Relaxed structures: ZrTiN2

In ZrTiN2, one N atom in 16 (next to 2 Ti and 4 Zr) was replaced by B or O. All runs used one cell of 32 atoms, in which the atoms and the lattice relaxed.

B substituting for N (next to 2 Ti and 4 Zr) in ZrTiN2 (P2/m), 1 in 16, relaxed in PBEsol:
32
Lattice="0.9342 3.1193 5.3185 -0.9342 3.1193 -5.3185 -10.3257 -3.1193 -0.0061" pbc="T T T"
N -4.792 1.56 -4.586
Zr -8.355 1.56 -4.013
N -1.996 1.56 -3.349
Zr -10.79 -0.01 -2.666
Ti -5.64 1.56 -2.654
N -4.336 0.009 -2.017
N -9.264 1.56 -1.979
N -4.336 3.11 -2.017
Ti -7.867 0.002 -1.345
Zr -2.904 1.56 -1.313
Ti -7.867 3.117 -1.345
N -6.51 1.56 -0.73
N -1.48 -0.003 -0.614
N -1.48 3.123 -0.614
Zr -10.311 -1.56 -0.038
Ti -5.185 0.01 -0.004
Ti -5.185 3.11 -0.004
Zr -0.003 4.679 -0.003
N -8.842 0.006 0.601
N -8.842 3.114 0.601
N -3.835 1.56 0.711
Ti -2.428 0 1.344
Zr -7.407 1.56 1.302
Ti -2.428 3.12 1.344
N -5.998 -0.001 2.021
B -1.054 1.56 1.97
N -5.998 3.12 2.021
Zr -9.856 0.01 2.652
Ti -4.7 1.56 2.659
N -8.286 1.56 3.332
Zr -1.993 1.56 4.037
N -5.568 1.56 4.592

O substituting for N (next to 2 Ti and 4 Zr) in ZrTiN2 (P2/m), 1 in 16, relaxed in PBEsol:
32
Lattice="0.9373 3.1089 5.2916 -0.9373 3.1089 -5.2916 -10.3073 -3.1089 -0.0155" pbc="T T T"
N -4.785 1.554 -4.593
Zr -8.33 1.554 -3.998
Ti -3.436 3.01 -3.999
N -1.989 1.554 -3.324
Zr -10.739 -0.027 -2.637
Ti -5.624 1.554 -2.646
N -9.251 1.554 -1.979
N -4.312 3.114 -2.033
Ti -7.902 0.007 -1.345
Zr -2.901 1.554 -1.304
Ti -7.902 3.102 -1.345
N -6.488 1.554 -0.725
N -1.477 0.005 -0.596
N -1.477 3.104 -0.596
Zr -10.28 -1.554 -0.042
Ti -5.135 -0.01 -0.015
Zr -10.305 1.554 -0.01
Ti -5.135 3.119 -0.015
N -8.826 -0.004 0.603
N -8.826 3.113 0.603
N -3.792 1.554 0.725
Zr -7.408 1.554 1.292
Ti -2.499 3.208 1.293
N -5.985 0.005 2.006
O -1.056 1.554 1.962
N -5.985 3.104 2.006
Ti -4.686 1.554 2.638
Zr -9.801 0.027 2.654
N -8.295 1.554 3.32
N -3.375 3.104 3.259
Zr -1.967 1.554 4.006
N -5.563 1.554 4.557
